Relaxed structures: Zr4C3P

One point defect at a time was put into Zr4C3P: C vacancy (site 1 of 2); H interstitial. The perfect cell has 48 atoms. Its lattice was held, and the atoms relaxed.

A neutral C vacancy (site 1 of 2) in Zr4C3P (P63/mmc), 48-atom cell, relaxed in r2SCAN:
{"group": "P-31m", "cell": {"a": 5.895, "c": 23.001}, "sites": [["C", "1b", 0, 0, 0.5], ["C", "2c", "1/3", "2/3", 0], ["C", "2d", "1/3", "2/3", 0.5], ["C", "6k", 0, 0.3335, 0.6191], ["C", "6k", 0, 0.3354, 0.882], ["P", "6k", 0, 0.3321, 0.2501], ["Zr", "2e", 0, 0, 0.1708], ["Zr", "2e", 0, 0, 0.3291], ["Zr", "4h", "1/3", "2/3", 0.1734], ["Zr", "4h", "1/3", "2/3", 0.3289], ["Zr", "6k", 0, 0.3334, 0.4432], ["Zr", "6k", 0, 0.3512, 0.0594]]}

A neutral C vacancy (site 1 of 2) in Zr4C3P (P63/mmc), 48-atom cell, relaxed in PBEsol:
{"group": "P-31m", "cell": {"a": 5.832, "c": 22.859}, "sites": [["C", "1b", 0, 0, 0.5], ["C", "2c", "1/3", "2/3", 0], ["C", "2d", "1/3", "2/3", 0.5], ["C", "6k", 0, 0.3335, 0.6185], ["C", "6k", 0, 0.3354, 0.8825], ["P", "6k", 0, 0.3322, 0.2502], ["Zr", "2e", 0, 0, 0.1705], ["Zr", "2e", 0, 0, 0.3294], ["Zr", "4h", "1/3", "2/3", 0.1728], ["Zr", "4h", "1/3", "2/3", 0.3291], ["Zr", "6k", 0, 0.3334, 0.4432], ["Zr", "6k", 0, 0.3493, 0.0592]]}

A neutral H interstitial in Zr4C3P (P63/mmc), 48-atom cell, relaxed in r2SCAN:
{"group": "Amm2", "cell": {"a": 23.001, "b": 10.21, "c": 5.895}, "sites": [["C", "4c", 0.1303, 0, 0.6703], ["C", "4c", 0.249, 0, 0.3372], ["C", "4c", 0.3682, 0, 0.004], ["C", "8f", 0.1303, 0.1667, 0.1703], ["C", "8f", 0.2491, 0.1667, 0.837], ["C", "8f", 0.368, 0.1666, 0.5037], ["H", "2b", 0.5, 0, 0.1657], ["P", "2a", 0, 0, 0.0036], ["P", "2b", 0.5, 0, 0.6702], ["P", "4d", 0, 0.1667, 0.5036], ["P", "4e", 0.5, 0.1701, 0.1647], ["Zr", "4c", 0.0784, 0, 0.337], ["Zr", "4c", 0.1926, 0, 0.0036], ["Zr", "4c", 0.306, 0, 0.6705], ["Zr", "4c", 0.4193, 0, 0.3401], ["Zr", "8f", 0.0784, 0.1667, 0.8369], ["Zr", "8f", 0.1926, 0.1667, 0.5035], ["Zr", "8f", 0.306, 0.1665, 0.17], ["Zr", "8f", 0.4195, 0.1666, 0.8366]]}

A neutral H interstitial in Zr4C3P (P63/mmc), 48-atom cell, relaxed in PBEsol:
{"group": "Amm2", "cell": {"a": 22.859, "b": 10.1, "c": 5.832}, "sites": [["C", "4c", 0.1309, 0, 0.6705], ["C", "4c", 0.2492, 0, 0.3373], ["C", "4c", 0.3676, 0, 0.0041], ["C", "8f", 0.1309, 0.1667, 0.1704], ["C", "8f", 0.2492, 0.1667, 0.8371], ["C", "8f", 0.3675, 0.1666, 0.5037], ["H", "2b", 0.5, 0, 0.1607], ["P", "2a", 0, 0, 0.0038], ["P", "2b", 0.5, 0, 0.6709], ["P", "4d", 0, 0.1667, 0.5038], ["P", "4e", 0.5, 0.1721, 0.1651], ["Zr", "4c", 0.0788, 0, 0.3371], ["Zr", "4c", 0.1927, 0, 0.0037], ["Zr", "4c", 0.3061, 0, 0.6705], ["Zr", "4c", 0.4196, 0, 0.3392], ["Zr", "8f", 0.0788, 0.1667, 0.8371], ["Zr", "8f", 0.1927, 0.1667, 0.5037], ["Zr", "8f", 0.3062, 0.1665, 0.1702], ["Zr", "8f", 0.4194, 0.1666, 0.8369]]}
